Computed properties of NbMoV2O8 (Pmmm)

This crystal was derived from NbWV2O8 (Pmmm; itself made from VO2 by substitution) by replacing W by Mo.

How was it computed?
Structure relaxed by PBE in the program GPAW. Relaxed separately: the machine-learned potential MACE-MPA-0.

Computing times, on virtual CPUs of a shared server
Method | k-points | One run
PBE (GPAW) | 12×5×5 | 5.4 min on 8 CPUs
MACE-MPA-0 | n/a | 1.9 s on 1 CPU
One run is the wall time to compute the 12-atom cell from scratch, at fixed geometry with those k-points, plus any analysis of its bands, orbitals and charges, which differs between methods.

A machine-learned potential finds that this structure, once disturbed, distorts and gains at least 17 meV per atom. The density of states is a broadened average over interpolated bands, and can be 20% or more from the value at the Fermi level itself. PBE often misses the gap of magnetic compounds like this one. Bulk NbMoV2O8 was computed with parallel spins. At its relaxed geometry under PBE, one antiparallel start ends about 75 meV per magnetic atom higher, and no other order was tried.

Where are the atoms?
data_NbMoV2O8
_symmetry_space_group_name_H-M 'Pmmm'
_symmetry_Int_Tables_number 47
_cell_length_a 2.931
_cell_length_b 6.672
_cell_length_c 6.747
_cell_angle_alpha 90
_cell_angle_beta 90
_cell_angle_gamma 90
loop_
_atom_site_label
_atom_site_fract_x
_atom_site_fract_y
_atom_site_fract_z
O1 0 0 0.303
O2 0.5 0.2989 0.5
O3 0 0.5 0.2075
O4 0.5 0.2054 0
V1 0 0 0
V2 0.5 0 0.5
Nb1 0 0.5 0.5
Mo1 0.5 0.5 0

What does the calculation predict?
Property | PBE | MACE-MPA-0
Formation energy (eV/atom) | −2.241 | n/a
Spin moment per atom (μB) | 0.33 | n/a
Volume per atom (Å³) | 11.00 | 11.51
Density of states within 0.4 eV of E_F (states/eV per atom) | 0.51 | n/a

It has no band gap in PBE.

What is known of its stability?
At 0 K, MACE-MPA-0 finds it unstable, with imaginary vibration at the zone centre (down to 210i cm⁻¹).